Crystal record: MgHgS2 (R3m)

The starting structure is that of HgTe (F-43m), with half of the Hg replaced by Mg and Te replaced by S in one ordered arrangement.

The geometry is from PBE (VASP, 450 eV cutoff) under symmetry constraints. Single-point runs followed with the hybrid HSE06@PBE (GPAW) and GLLB-SC (GPAW). Values from the machine-learned potential PET-OMat-S follow a separate relaxation.

Computing times, on virtual CPUs of a shared server
Method | k-points | One run
PBE (VASP) | 8×8×8 | not given
GLLB-SC (GPAW) | 8×8×8 | 4 min on 2 CPUs
HSE06@PBE (GPAW) | 5×5×5 | 12 min on 2 CPUs
PET-OMat-S | n/a | under 1 s on 1 CPU
One run is the wall time to compute the 4-atom cell from scratch, at fixed geometry with those k-points, plus any analysis of its bands, orbitals and charges, which differs between methods.

Spin-orbit coupling is left out of the properties listed below, though the crystal holds Hg. The formation energy's elemental references include the S8 molecule.

The crystal is trigonal (R3m). Its primitive cell in JSON:
{"lattice_angstrom": [[-2.0728, 3.5902, 0.0], [2.0728, 3.5902, 0.0], [-2.0728, -1.1967, -6.701]], "species": ["Mg", "S", "S", "Hg"], "fractional": [[0.502, 0.9959, 0.4939], [0.87, 0.26, 0.39], [0.3793, 0.2414, 0.8622], [0.9987, 0.0026, 0.0039]]}

Mg has 4 S at 2.47 to 2.49 Å; Hg has 4 S at 2.58 to 2.59 Å.

Property | Method and value
Band gap (eV) | PBE gives 0.73, HSE06@PBE gives 1.61, GLLB-SC gives 1.76
Formation energy (eV/atom) | PBE gives −0.760, PET-OMat-S gives −0.763
Volume per atom (Å³) | PBE gives 24.93, PET-OMat-S gives 24.95
Bulk modulus (GPa) | PBE gives 53, PET-OMat-S gives 52
Harmonic-mean electron mass (m_e) | PBE gives 0.111, GLLB-SC gives 0.161
Harmonic-mean hole mass (m_e) | PBE gives 0.29, GLLB-SC gives 0.41

In PBE the gap is direct; the valence edge is mainly S p; the conduction edge is mainly Hg s and S s.

At 0 K, PBE finds no imaginary vibration at the zone centre.